Relaxed structures: Mn2CoPt2Pd3

Hydrostatic pressure was applied to Mn2CoPt2Pd3. The atoms and the lattice relaxed at each pressure.

Mn2CoPt2Pd3 (Amm2), spin-polarized, relaxed in PBEsol (VASP):
{"group": "Amm2", "cell": {"a": 3.804, "b": 7.724, "c": 7.558}, "sites": [["Co", "2b", 0.5, 0, 0.7487], ["Mn", "4d", 0, 0.2474, 0.25], ["Pd", "2a", 0, 0, 0.9864], ["Pd", "4e", 0.5, 0.2485, 0.9991], ["Pt", "2a", 0, 0, 0.5162], ["Pt", "2b", 0.5, 0, 0.2504]]}

Mn2CoPt2Pd3 (Amm2), at 5 GPa, spin-polarized, relaxed in PBEsol (VASP):
{"group": "Amm2", "cell": {"a": 3.768, "b": 7.646, "c": 7.515}, "sites": [["Co", "2b", 0.5, 0, 0.749], ["Mn", "4d", 0, 0.249, 0.25], ["Pd", "2a", 0, 0, 0.9872], ["Pd", "4e", 0.5, 0.2485, 0.9991], ["Pt", "2a", 0, 0, 0.5153], ["Pt", "2b", 0.5, 0, 0.2502]]}

Mn2CoPt2Pd3 (Amm2), at 10 GPa, spin-polarized, relaxed in PBEsol (VASP):
{"group": "Amm2", "cell": {"a": 3.737, "b": 7.575, "c": 7.478}, "sites": [["Co", "2b", 0.5, 0, 0.7492], ["Mn", "4d", 0, 0.2498, 0.75], ["Pd", "2a", 0, 0, 0.9877], ["Pd", "4e", 0.5, 0.2484, 0.9992], ["Pt", "2a", 0, 0, 0.5145], ["Pt", "2b", 0.5, 0, 0.2501]]}

Mn2CoPt2Pd3 (Amm2), at 20 GPa, spin-polarized, relaxed in PBEsol (VASP):
{"group": "Amm2", "cell": {"a": 3.686, "b": 7.459, "c": 7.412}, "sites": [["Co", "2b", 0.5, 0, 0.7495], ["Mn", "4d", 0, 0.2481, 0.7501], ["Pd", "2a", 0, 0, 0.9884], ["Pd", "4e", 0.5, 0.2483, 0.9992], ["Pt", "2a", 0, 0, 0.5135], ["Pt", "2b", 0.5, 0, 0.25]]}
